Relaxed structures: CdHgZnSe3

In CdHgZnSe3, one Hg atom in 5 was replaced by Ga or Bi. All runs used one cell of 30 atoms, in which the atoms and the lattice relaxed.

Ga substituting for Hg in CdHgZnSe3 (Imm2), 1 in 5, relaxed in PBEsol (VASP):
30
Lattice="-8.4092 4.1713 0 -4.2058 -8.345 0 6.3075 2.0869 8.972" pbc="T T T"
Cd -8.41 -4.173 0.098
Cd -4.144 -4.167 0.091
Cd -8.414 0.037 0.091
Cd -4.201 -0.038 0.091
Cd -0.061 -0.005 0.091
Se -10.539 -4.199 1.64
Se -6.282 -4.147 1.64
Se -2.075 -4.188 1.708
Se -6.307 -0.001 1.683
Se -2.13 0.015 1.708
Zn -2.113 -6.31 2.986
Zn -6.313 -2.097 3.001
Zn -2.103 -2.086 3.006
Zn -6.301 2.095 3.001
Zn -2.093 2.137 2.986
Se 0.005 -2.154 4.28
Se -4.21 -2.019 4.28
Se 0 2.086 4.27
Se -8.419 -2.212 4.364
Se -4.195 2.21 4.364
Hg -4.237 -4.136 5.85
Hg 0.032 -0.037 5.85
Ga -4.204 4.172 5.88
Hg -0.05 -4.207 5.962
Hg -4.156 0.034 5.962
Se 2.245 -0.012 7.374
Se -2.244 4.185 7.374
Se -2.181 -4.19 7.509
Se 2.102 -4.172 7.498
Se -2.024 0.017 7.509

Bi substituting for Hg in CdHgZnSe3 (Imm2), 1 in 5, relaxed in PBEsol (VASP):
30
Lattice="-8.369 4.2081 0 -4.1812 -8.4095 0 6.2751 2.1007 9.2017" pbc="T T T"
Cd -8.366 -4.203 0.084
Cd -4.22 -4.219 0.143
Cd -8.382 -0.042 0.129
Cd -4.169 0.046 0.129
Cd 0.037 0.015 0.143
Se -10.425 -4.195 1.748
Se -6.308 -4.211 1.748
Se -2.114 -4.181 1.725
Se -6.276 0.002 1.705
Se -2.068 -0.023 1.725
Zn -2.146 -6.277 3.008
Zn -6.202 -2.085 3.017
Zn -6.35 2.089 3.017
Zn -2.036 2.072 3.008
Zn -2.091 -2.102 3.082
Se -8.363 -1.914 4.249
Se -4.189 1.918 4.249
Se -4.176 -2.101 4.421
Se -0.006 -2.103 4.421
Se -0.001 2.103 4.403
Bi -4.185 4.207 5.842
Hg -4.227 -4.213 6.04
Hg 0.044 0.009 6.04
Hg -0.007 -4.157 6.114
Hg -4.175 -0.047 6.114
Se -2.121 -4.202 7.699
Se 2.093 -4.206 7.726
Se -2.062 -0.002 7.699
Se 2.054 0.008 7.796
Se -2.055 4.197 7.796
